Relaxed structures: Ge4S2SeTe

The S and Te atoms of Ge4S2SeTe were arranged in different patterns on the sites that they share. All patterns used one cell of 16 atoms with 6 of these sites, and the atoms and the lattice relaxed.

Ge4S2SeTe (Pm), Pm order with 22% unlike pairs, relaxed in rev-vdW-DF2 (VASP):
{"group": "Pm", "cell": {"a": 4.443, "b": 3.873, "c": 10.891, "beta": 90.04}, "sites": [["Ge", "1a", 0.1211, 0, 0.8748], ["Ge", "1a", 0.4316, 0, 0.3752], ["Ge", "1b", 0.6225, 0.5, 0.6334], ["Ge", "1b", 0.8768, 0.5, 0.1079], ["S", "1a", 0.98, 0, 0.6586], ["S", "1b", 0.4779, 0.5, 0.85], ["Se", "1a", 0.4924, 0, 0.14], ["Te", "1b", 0.9977, 0.5, 0.3601]]}

Ge4S2SeTe (Pm), Pm order with 67% unlike pairs, relaxed in rev-vdW-DF2 (VASP):
{"group": "Pm", "cell": {"a": 4.422, "b": 3.875, "c": 10.951, "beta": 90.18}, "sites": [["Ge", "1a", 0.5573, 0, 0.637], ["Ge", "1a", 0.9054, 0, 0.1244], ["Ge", "1b", 0.1522, 0.5, 0.8886], ["Ge", "1b", 0.3639, 0.5, 0.3726], ["S", "1a", 0.0078, 0, 0.3421], ["S", "1a", 0.5044, 0, 0.856], ["Se", "1b", 0.5125, 0.5, 0.1415], ["Te", "1b", 0.9966, 0.5, 0.6378]]}

Ge4S2SeTe (Cm), relaxed in rev-vdW-DF2 (VASP):
{"group": "Cm", "cell": {"a": 8.922, "b": 7.744, "c": 11.754, "beta": 111.6}, "sites": [["Ge", "2a", 0.003, 0.5, 0.3747], ["Ge", "2a", 0.0147, 0, 0.3857], ["Ge", "2a", 0.3779, 0.5, 0.8646], ["Ge", "2a", 0.3792, 0, 0.8911], ["Ge", "4b", 0.007, 0.2293, 0.6177], ["Ge", "4b", 0.1172, 0.2318, 0.133], ["S", "2a", 0.3148, 0, 0.1569], ["S", "2a", 0.3318, 0.5, 0.6433], ["S", "4b", 0.1709, 0.2553, 0.3507], ["Se", "4b", 0.1718, 0.2525, 0.8502], ["Te", "2a", 0.3183, 0, 0.6421], ["Te", "2a", 0.3265, 0.5, 0.1386]]}

Ge4S2SeTe (Pm), Pm order with 44% unlike pairs, relaxed in rev-vdW-DF2 (VASP):
{"group": "Pm", "cell": {"a": 4.295, "b": 3.915, "c": 11.346, "beta": 98.62}, "sites": [["Ge", "1a", 0.6979, 0, 0.6071], ["Ge", "1a", 0.7637, 0, 0.1515], ["Ge", "1b", 0.1968, 0.5, 0.8476], ["Ge", "1b", 0.3191, 0.5, 0.3832], ["S", "1a", 0.9426, 0, 0.3684], ["S", "1b", 0.0707, 0.5, 0.6315], ["Se", "1b", 0.3491, 0.5, 0.1538], ["Te", "1a", 0.66, 0, 0.8568]]}
